Relaxed structures: Sc2ZrN3

In Sc2ZrN3, one Zr atom in 4 was replaced by Ti, Mo or Pb. All runs used one cell of 24 atoms, in which the atoms and the lattice relaxed.

Sc2ZrN3 (P-3m1), relaxed in BEEF-vdW (VASP):
{"group": "P-3m1", "cell": {"a": 3.215, "c": 7.878}, "sites": [["N", "1b", 0, 0, 0.5], ["N", "2d", "1/3", "2/3", 0.8325], ["Sc", "2d", "1/3", "2/3", 0.3371], ["Zr", "1a", 0, 0, 0]]}

Sc2ZrN3 (P-3m1), relaxed in r2SCAN+SOC (our DFT code):
{"group": "P-3m1", "cell": {"a": 3.2, "c": 7.842}, "sites": [["N", "1b", 0, 0, 0.5], ["N", "2d", "1/3", "2/3", 0.8327], ["Sc", "2d", "1/3", "2/3", 0.3372], ["Zr", "1a", 0, 0, 0]]}

Sc2ZrN3 (P-3m1), relaxed in HSE06 (our DFT code):
{"group": "P-3m1", "cell": {"a": 3.189, "c": 7.819}, "sites": [["N", "1b", 0, 0, 0.5], ["N", "2d", "1/3", "2/3", 0.1676], ["Sc", "2d", "1/3", "2/3", 0.6632], ["Zr", "1a", 0, 0, 0]]}

Ti substituting for Zr in Sc2ZrN3 (P-3m1), 1 in 4, relaxed in r2SCAN (our DFT code):
{"group": "P-3m1", "cell": {"a": 6.357, "c": 7.8}, "sites": [["N", "1b", 0, 0, 0.5], ["N", "2d", "1/3", "2/3", 0.1668], ["N", "3f", 0, 0.5, 0.5], ["N", "6i", 0.1635, 0.327, 0.8361], ["Sc", "2d", "1/3", "2/3", 0.6624], ["Sc", "6i", 0.1655, 0.331, 0.3351], ["Ti", "1a", 0, 0, 0], ["Zr", "3e", 0, 0.5, 0]]}

Ti substituting for Zr in Sc2ZrN3 (P-3m1), 1 in 4, relaxed in PBEsol (our DFT code):
{"group": "P-3m1", "cell": {"a": 6.312, "c": 7.743}, "sites": [["N", "1b", 0, 0, 0.5], ["N", "2d", "1/3", "2/3", 0.1674], ["N", "3f", 0, 0.5, 0.5], ["N", "6i", 0.1631, 0.3262, 0.8361], ["Sc", "2d", "1/3", "2/3", 0.6629], ["Sc", "6i", 0.1656, 0.3312, 0.3352], ["Ti", "1a", 0, 0, 0], ["Zr", "3e", 0, 0.5, 0]]}

Ti substituting for Zr in Sc2ZrN3 (P-3m1), 1 in 4, relaxed in BEEF-vdW (VASP):
{"group": "P-3m1", "cell": {"a": 6.386, "c": 7.838}, "sites": [["N", "1b", 0, 0, 0.5], ["N", "2d", "1/3", "2/3", 0.167], ["N", "3f", 0, 0.5, 0.5], ["N", "6i", 0.1636, 0.3273, 0.8358], ["Sc", "2d", "1/3", "2/3", 0.6626], ["Sc", "6i", 0.1655, 0.3311, 0.335], ["Ti", "1a", 0, 0, 0], ["Zr", "3e", 0, 0.5, 0]]}

Ti substituting for Zr in Sc2ZrN3 (P-3m1), 1 in 4, relaxed in r2SCAN+SOC (our DFT code):
{"group": "P-3m1", "cell": {"a": 6.356, "c": 7.801}, "sites": [["N", "1b", 0, 0, 0.5], ["N", "2d", "1/3", "2/3", 0.1669], ["N", "3f", 0, 0.5, 0.5], ["N", "6i", 0.1635, 0.327, 0.8361], ["Sc", "2d", "1/3", "2/3", 0.6624], ["Sc", "6i", 0.1655, 0.331, 0.3351], ["Ti", "1a", 0, 0, 0], ["Zr", "3e", 0, 0.5, 0]]}

Ti substituting for Zr in Sc2ZrN3 (P-3m1), 1 in 4, relaxed in HSE06 (our DFT code):
{"group": "P-3m1", "cell": {"a": 6.333, "c": 7.776}, "sites": [["N", "1b", 0, 0, 0.5], ["N", "2d", "1/3", "2/3", 0.1671], ["N", "3f", 0, 0.5, 0.5], ["N", "6i", 0.1632, 0.3264, 0.8361], ["Sc", "2d", "1/3", "2/3", 0.6629], ["Sc", "6i", 0.1656, 0.3311, 0.3347], ["Ti", "1a", 0, 0, 0], ["Zr", "3e", 0, 0.5, 0]]}

Mo substituting for Zr in Sc2ZrN3 (P-3m1), 1 in 4, relaxed in r2SCAN (our DFT code):
{"group": "P-3m1", "cell": {"a": 6.355, "c": 7.814}, "sites": [["Mo", "1a", 0, 0, 0], ["N", "1b", 0, 0, 0.5], ["N", "2d", "1/3", "2/3", 0.1653], ["N", "3f", 0, 0.5, 0.5], ["N", "6i", 0.1679, 0.3358, 0.8312], ["Sc", "2d", "1/3", "2/3", 0.6617], ["Sc", "6i", 0.1644, 0.3289, 0.3338], ["Zr", "3e", 0, 0.5, 0]]}

Mo substituting for Zr in Sc2ZrN3 (P-3m1), 1 in 4, relaxed in PBEsol (our DFT code):
{"group": "P-3m1", "cell": {"a": 6.307, "c": 7.757}, "sites": [["Mo", "1a", 0, 0, 0], ["N", "1b", 0, 0, 0.5], ["N", "2d", "1/3", "2/3", 0.1667], ["N", "3f", 0, 0.5, 0.5], ["N", "6i", 0.1663, 0.3326, 0.832], ["Sc", "2d", "1/3", "2/3", 0.6629], ["Sc", "6i", 0.1649, 0.3299, 0.3343], ["Zr", "3e", 0, 0.5, 0]]}

Mo substituting for Zr in Sc2ZrN3 (P-3m1), 1 in 4, relaxed in BEEF-vdW (VASP):
{"group": "P-3m1", "cell": {"a": 6.384, "c": 7.854}, "sites": [["Mo", "1a", 0, 0, 0], ["N", "1b", 0, 0, 0.5], ["N", "2d", "1/3", "2/3", 0.1657], ["N", "3f", 0, 0.5, 0.5], ["N", "6i", 0.1678, 0.3356, 0.8311], ["Sc", "2d", "1/3", "2/3", 0.6616], ["Sc", "6i", 0.1646, 0.3291, 0.3337], ["Zr", "3e", 0, 0.5, 0]]}

Mo substituting for Zr in Sc2ZrN3 (P-3m1), 1 in 4, relaxed in r2SCAN+SOC (our DFT code):
{"group": "P-3m1", "cell": {"a": 6.354, "c": 7.815}, "sites": [["Mo", "1a", 0, 0, 0], ["N", "1b", 0, 0, 0.5], ["N", "2d", "1/3", "2/3", 0.1653], ["N", "3f", 0, 0.5, 0.5], ["N", "6i", 0.1678, 0.3357, 0.8312], ["Sc", "2d", "1/3", "2/3", 0.6618], ["Sc", "6i", 0.1645, 0.329, 0.3339], ["Zr", "3e", 0, 0.5, 0]]}

Mo substituting for Zr in Sc2ZrN3 (P-3m1), 1 in 4, relaxed in HSE06 (our DFT code):
{"group": "P-3m1", "cell": {"a": 6.333, "c": 7.789}, "sites": [["Mo", "1a", 0, 0, 0], ["N", "1b", 0, 0, 0.5], ["N", "2d", "1/3", "2/3", 0.1642], ["N", "3f", 0, 0.5, 0.5], ["N", "6i", 0.1691, 0.3382, 0.8306], ["Sc", "2d", "1/3", "2/3", 0.6614], ["Sc", "6i", 0.164, 0.3279, 0.3331], ["Zr", "3e", 0, 0.5, 0]]}

Pb substituting for Zr in Sc2ZrN3 (P-3m1), 1 in 4, relaxed in r2SCAN (our DFT code):
{"group": "P-3m1", "cell": {"a": 6.507, "c": 7.893}, "sites": [["N", "1b", 0, 0, 0.5], ["N", "2d", "1/3", "2/3", 0.1648], ["N", "3f", 0, 0.5, 0.5], ["N", "6i", 0.1796, 0.3592, 0.8246], ["Pb", "1a", 0, 0, 0], ["Sc", "2d", "1/3", "2/3", 0.6586], ["Sc", "6i", 0.1671, 0.3342, 0.3382], ["Zr", "3e", 0, 0.5, 0]]}

Pb substituting for Zr in Sc2ZrN3 (P-3m1), 1 in 4, relaxed in PBEsol (our DFT code):
{"group": "P-3m1", "cell": {"a": 6.458, "c": 7.833}, "sites": [["N", "1b", 0, 0, 0.5], ["N", "2d", "1/3", "2/3", 0.1653], ["N", "3f", 0, 0.5, 0.5], ["N", "6i", 0.1792, 0.3584, 0.8245], ["Pb", "1a", 0, 0, 0], ["Sc", "2d", "1/3", "2/3", 0.6576], ["Sc", "6i", 0.1671, 0.3342, 0.3379], ["Zr", "3e", 0, 0.5, 0]]}

Pb substituting for Zr in Sc2ZrN3 (P-3m1), 1 in 4, relaxed in BEEF-vdW (VASP):
{"group": "P-3m1", "cell": {"a": 6.543, "c": 7.936}, "sites": [["N", "1b", 0, 0, 0.5], ["N", "2d", "1/3", "2/3", 0.165], ["N", "3f", 0, 0.5, 0.5], ["N", "6i", 0.1799, 0.3598, 0.8241], ["Pb", "1a", 0, 0, 0], ["Sc", "2d", "1/3", "2/3", 0.6586], ["Sc", "6i", 0.1672, 0.3344, 0.3383], ["Zr", "3e", 0, 0.5, 0]]}

Pb substituting for Zr in Sc2ZrN3 (P-3m1), 1 in 4, relaxed in r2SCAN+SOC (our DFT code):
{"group": "P-3m1", "cell": {"a": 6.51, "c": 7.89}, "sites": [["N", "1b", 0, 0, 0.5], ["N", "2d", "1/3", "2/3", 0.1646], ["N", "3f", 0, 0.5, 0.5], ["N", "6i", 0.1801, 0.3602, 0.8244], ["Pb", "1a", 0, 0, 0], ["Sc", "2d", "1/3", "2/3", 0.6586], ["Sc", "6i", 0.167, 0.334, 0.3381], ["Zr", "3e", 0, 0.5, 0]]}

Pb substituting for Zr in Sc2ZrN3 (P-3m1), 1 in 4, relaxed in HSE06 (our DFT code):
{"group": "P-3m1", "cell": {"a": 6.488, "c": 7.868}, "sites": [["N", "1b", 0, 0, 0.5], ["N", "2d", "1/3", "2/3", 0.1648], ["N", "3f", 0, 0.5, 0.5], ["N", "6i", 0.1797, 0.3595, 0.8249], ["Pb", "1a", 0, 0, 0], ["Sc", "2d", "1/3", "2/3", 0.6588], ["Sc", "6i", 0.1671, 0.3342, 0.3378], ["Zr", "3e", 0, 0.5, 0]]}
